Relaxed structures: RuRh2Pt

Films of RuRh2Pt with (100) faces were cut to different thicknesses. Each has the bulk's composition, and bare surfaces. Indices refer to the conventional cell of the ordered crystal (I4/mmm). On the tetragonal axes of the simpler crystal in which Ru and Pt aren't told apart, (100) is of the type {110}. The in-plane lattice was held at the bulk's, and all atoms relaxed.

RuRh2Pt (I4/mmm), relaxed in PBEsol:
{"group": "I4/mmm", "cell": {"a": 3.803, "c": 7.636}, "sites": [["Pt", "2b", 0, 0, 0.5], ["Rh", "4d", 0, 0.5, 0.25], ["Ru", "2a", 0, 0, 0]]}

The (100) surface of RuRh2Pt (I4/mmm), 3.8 Å film, relaxed in r2SCAN:
8
Lattice="3.822 0 0 0 7.6786 0 0 0 14.9017" pbc="T T F"
Pt 1.911 0 6.289
Rh 0 2.113 6.57
Rh 0 5.566 6.57
Ru 1.911 3.839 6.912
Ru 0 0 7.989
Rh 1.911 1.727 8.332
Rh 1.911 5.952 8.332
Pt 0 3.839 8.612

The (100) surface of RuRh2Pt (I4/mmm), 3.8 Å film, relaxed in PBEsol:
8
Lattice="3.8034 0 0 0 7.6355 0 0 0 14.9017" pbc="T T F"
Pt 1.902 0 6.357
Rh 0 2.061 6.57
Rh 0 5.574 6.57
Ru 1.902 3.818 6.842
Ru 0 0 8.06
Rh 1.902 1.757 8.332
Rh 1.902 5.879 8.332
Pt 0 3.818 8.544

The (100) surface of RuRh2Pt (I4/mmm), 5.7 Å film, relaxed in r2SCAN:
12
Lattice="3.822 0 0 0 7.6786 0 0 0 16.8034" pbc="T T F"
Pt 1.911 0 6.549
Rh 0 1.954 6.563
Ru 1.911 3.839 6.607
Rh 0 5.724 6.563
Ru 0 0 8.402
Rh 1.911 1.93 8.402
Pt 0 3.839 8.402
Rh 1.911 5.749 8.402
Rh 0 1.954 10.241
Ru 1.911 3.839 10.197
Rh 0 5.724 10.241
Pt 1.911 0 10.255

The (100) surface of RuRh2Pt (I4/mmm), 5.7 Å film, relaxed in PBEsol:
12
Lattice="3.8034 0 0 0 7.6355 0 0 0 16.8034" pbc="T T F"
Pt 1.902 0 6.559
Rh 0 1.939 6.57
Ru 1.902 3.818 6.608
Rh 0 5.696 6.57
Ru 0 0 8.402
Rh 1.902 1.919 8.402
Pt 0 3.818 8.402
Rh 1.902 5.717 8.402
Pt 1.902 0 10.244
Rh 0 1.939 10.233
Ru 1.902 3.818 10.195
Rh 0 5.696 10.233

The (100) surface of RuRh2Pt (I4/mmm), 7.6 Å film, relaxed in r2SCAN:
16
Lattice="3.822 0 0 0 7.6786 0 0 0 18.7052" pbc="T T F"
Pt 1.911 0 6.476
Rh 0 1.989 6.552
Ru 1.911 3.839 6.636
Rh 0 5.69 6.552
Ru 0 0 8.284
Rh 1.911 1.943 8.39
Rh 1.911 5.736 8.39
Pt 0 3.839 8.471
Pt 1.911 0 10.234
Rh 0 1.897 10.315
Rh 0 5.782 10.315
Ru 1.911 3.839 10.421
Ru 0 0 12.07
Rh 1.911 1.85 12.153
Pt 0 3.839 12.229
Rh 1.911 5.828 12.153

The (100) surface of RuRh2Pt (I4/mmm), 7.6 Å film, relaxed in PBEsol:
16
Lattice="3.8034 0 0 0 7.6355 0 0 0 18.7052" pbc="T T F"
Pt 1.902 0 6.504
Rh 0 1.968 6.564
Ru 1.902 3.818 6.636
Rh 0 5.667 6.564
Ru 0 0 8.312
Rh 1.902 1.925 8.394
Rh 1.902 5.711 8.394
Pt 0 3.818 8.458
Pt 1.902 0 10.248
Rh 0 1.893 10.311
Rh 0 5.743 10.311
Ru 1.902 3.818 10.393
Ru 0 0 12.069
Rh 1.902 1.85 12.141
Rh 1.902 5.786 12.141
Pt 0 3.818 12.202

The (100) surface of RuRh2Pt (I4/mmm), 9.5 Å film, relaxed in r2SCAN:
20
Lattice="3.822 0 0 0 7.6786 0 0 0 20.6069" pbc="T T F"
Pt 1.911 0 6.497
Rh 0 1.969 6.55
Rh 0 5.709 6.55
Ru 1.911 3.839 6.62
Ru 0 0 8.333
Rh 1.911 1.919 8.381
Pt 0 3.839 8.412
Rh 1.911 5.76 8.381
Pt 1.911 0 10.303
Rh 0 1.906 10.303
Ru 1.911 3.839 10.303
Rh 0 5.773 10.303
Rh 1.911 1.919 12.226
Pt 0 3.839 12.195
Rh 1.911 5.76 12.226
Ru 0 0 12.274
Ru 1.911 3.839 13.987
Pt 1.911 0 14.109
Rh 0 1.969 14.057
Rh 0 5.709 14.057

The (100) surface of RuRh2Pt (I4/mmm), 9.5 Å film, relaxed in PBEsol:
20
Lattice="3.8034 0 0 0 7.6355 0 0 0 20.6069" pbc="T T F"
Pt 1.902 0 6.522
Rh 0 1.955 6.565
Ru 1.902 3.818 6.629
Rh 0 5.681 6.565
Ru 0 0 8.346
Rh 1.902 1.907 8.391
Pt 0 3.818 8.417
Rh 1.902 5.728 8.391
Pt 1.902 0 10.303
Rh 0 1.897 10.303
Ru 1.902 3.818 10.303
Rh 0 5.738 10.303
Rh 1.902 1.907 12.216
Pt 0 3.818 12.19
Rh 1.902 5.728 12.216
Ru 0 0 12.261
Rh 0 1.955 14.042
Ru 1.902 3.818 13.978
Rh 0 5.681 14.042
Pt 1.902 0 14.085
